Relaxed structures: InGaPAs

One point defect at a time was put into InGaPAs: P vacancy; Ga vacancy; As-on-In antisite. The perfect cell has 28 atoms. Its lattice was held, and the atoms relaxed.

A neutral P vacancy in InGaPAs (R3m), 28-atom cell, relaxed in PBE (Quantum ESPRESSO):
{"group": "R3", "cell": {"a": 10.95, "c": 20.268}, "sites": [["As", "3a", 0, 0, 0.2743], ["As", "9b", 0.0487, 0.8129, 0.9391], ["As", "9b", 0.1386, 0.4244, 0.2724], ["Ga", "3a", 0, 0, 0.6259], ["Ga", "9b", 0.0453, 0.807, 0.3135], ["Ga", "9b", 0.1475, 0.4318, 0.649], ["In", "3a", 0, 0, 0.1421], ["In", "9b", 0.0382, 0.8416, 0.8056], ["In", "9b", 0.1459, 0.4249, 0.1382], ["P", "9b", 0.056, 0.8067, 0.4311], ["P", "9b", 0.145, 0.4194, 0.7661]]}

A neutral Ga vacancy in InGaPAs (R3m), 28-atom cell, spin-polarized, relaxed in PBE (Quantum ESPRESSO):
{"group": "R3", "cell": {"a": 10.95, "c": 20.268}, "sites": [["As", "3a", 0, 0, 0.7009], ["As", "9b", 0.0465, 0.8087, 0.3673], ["As", "9b", 0.1553, 0.4451, 0.7054], ["Ga", "9b", 0.0544, 0.8116, 0.7401], ["Ga", "9b", 0.1374, 0.4241, 0.0736], ["In", "3a", 0, 0, 0.569], ["In", "9b", 0.0447, 0.8156, 0.2334], ["In", "9b", 0.1428, 0.4288, 0.5727], ["P", "3a", 0, 0, 0.1774], ["P", "9b", 0.0471, 0.8095, 0.8584], ["P", "9b", 0.1424, 0.4275, 0.1919]]}

A neutral As-on-In antisite in InGaPAs (R3m), 28-atom cell, relaxed in PBE (Quantum ESPRESSO):
{"group": "R3", "cell": {"a": 10.95, "c": 20.268}, "sites": [["As", "3a", 0, 0, 0.1328], ["As", "3a", 0, 0, 0.9957], ["As", "9b", 0.0491, 0.8085, 0.7961], ["As", "9b", 0.1428, 0.4276, 0.1299], ["Ga", "3a", 0, 0, 0.5024], ["Ga", "9b", 0.0482, 0.8117, 0.1711], ["Ga", "9b", 0.1442, 0.4296, 0.5004], ["In", "9b", 0.0507, 0.81, 0.6647], ["In", "9b", 0.1448, 0.4256, 0.9982], ["P", "3a", 0, 0, 0.6203], ["P", "9b", 0.0517, 0.811, 0.2881], ["P", "9b", 0.1475, 0.4353, 0.6178]]}
